Sm2Mn2Pb (P4/mbm)

The starting structure is that of Dy2Ni2In (P4/mbm), with Dy replaced by Sm, Ni replaced by Mn, and In replaced by Pb.

VASP relaxed the atoms and the lattice in PBE, with PBE PAW potentials (Mn_pv, Sm_3, Pb_d), a 520 eV cutoff, Gaussian smearing of 0.1 eV and 4×4×7 k-points along the computed cell's own vectors. The spins are collinear and spin–orbit coupling is left out, so no moment has an orbital part. An atom's moment is the part within a sphere round it, so the atoms' moments needn't add up to the cell's. In a test, such moments on V to Ni lay typically 0.2 to 0.4 μB from measured ordered moments. In a test, a search of spin orders like the one below ended with antiparallel spins for three in four known antiferromagnets, and with parallel ones for seven in eight ferromagnets.

Computing times, on virtual CPUs of a shared server
Method | k-points | Work | Runs | Total CPU time
PBE (VASP) | 4×4×7 | 1 cell of 10 atoms, relaxed | 8 | 8.3 h
A total includes any relaxation, mostly from another method's geometry, and further runs for band edges, spin states, other properties or references, whose cells and meshes can differ.

The 4f electrons of Sm are frozen in the core, as in Sm³⁺, so no computed moment includes theirs. By Hund's rules the free ion has 0.71 μB, from spin and orbit together, and a crystal's field can lower that. The PBE formation energy is against the pure elements, each relaxed by the same method, and has no fitted corrections. In a test on known compounds, such values lay typically 0.05 eV per atom from measured enthalpies, and over 0.18 in one case of ten. It doesn't show whether the crystal is stable against other compounds.

Property | Method and value
Net spin moment of the 10-atom cell, without the 4f electrons of Sm | PBE gives 12.33 μB
Formation energy | PBE gives −0.002 eV/atom
Volume | PBE gives 23.79 Å³ per atom

In PBE the state given has parallel spins, and no gap or one of under 0.1 eV. Its spins started with sizes of 4 μB on Mn. The crystal was first relaxed from a start with parallel spins, and two other patterns of signs were then tried at that geometry. The first state is the one given. The nearest other had antiparallel spins that cancel, and lay 53 meV per atom of Mn above it. An order that wasn't tried may lie lower. The relaxation kept the symmetry of the atoms and their starting spins. Any distortions of under 0.02 Å were then averaged out.

The crystal is tetragonal, P4/mbm (No. 127), with a = 7.583 Å, c = 4.138 Å. These and the sites are of the conventional cell, and the computed one has 10 atoms.

Element | Site | Position | Spin moment in PBE, without the 4f electrons of Sm (μB)
Mn | 4g | 0.1197, 0.3803, 0 | 3.30
Sm | 4h | 0.3267, 0.1733, 1/2 | −0.21
Pb | 2a | 0, 0, 0 | −0.03